Computed properties of CrFePt3Ni3 (P-4m2)

CrFePt3Ni3 was modelled from MnFePt3Ni3 (P-4m2; itself made from Ni3Fe by substitution) by replacing Mn by Co, then replacing Co by Cr.

The geometry is from PBE (Quantum ESPRESSO, 45 Ry cutoff) under symmetry constraints. Single-point runs followed with MS2 (VASP). Values from the machine-learned potential MACE-MPA-0 follow a separate relaxation.

Computing times, on virtual CPUs of a shared server
Method | k-points | One run
PBE (Quantum ESPRESSO) | 10×10×5 | 6.5 min on 8 CPUs
MS2 (VASP) | 10×10×5 | not given
MACE-MPA-0 | n/a | under 1 s on 1 CPU
One run is the wall time to compute the 8-atom cell from scratch, at fixed geometry with those k-points, plus any analysis of its bands, orbitals and charges, which differs between methods.

The density of states is a broadened average over interpolated bands, and can be 20% or more from the value at the Fermi level itself. The spins were started parallel, and another order may lie lower.

{"space_group": "P-4m2 (No. 115)", "abc_angstrom": [3.742, 3.742, 7.529], "angles": [90, 90, 90], "sites": [["Cr", "1a", 0, 0, 0], ["Fe", "1d", 0, 0, 0.5], ["Ni", "2g", 0, 0.5, 0.2623], ["Ni", "1c", 0.5, 0.5, 0.5], ["Pt", "1b", 0.5, 0.5, 0], ["Pt", "2g", 0.5, 0, 0.2628]]}

At 0 K, MACE-MPA-0 finds no imaginary vibration in a supercell of 32 atoms.

Property | PBE | MACE-MPA-0 | MS2
Formation energy (eV/atom) | −0.174 | −0.179 | n/a
Spin moment per atom (μB) | 1.03 | n/a | 1.15
Volume per atom (Å³) | 13.18 | 13.29 | n/a
Bulk modulus (GPa) | n/a | 213 | n/a
Density of states at E_F (states/eV per atom) | 1.14 | n/a | 0.82

It has no band gap in PBE, and the states at the Fermi level are mainly Ni d, Cr d and Pt d. Local-orbital PBE in the program CP2K has no result, as it didn't converge within the allowed steps.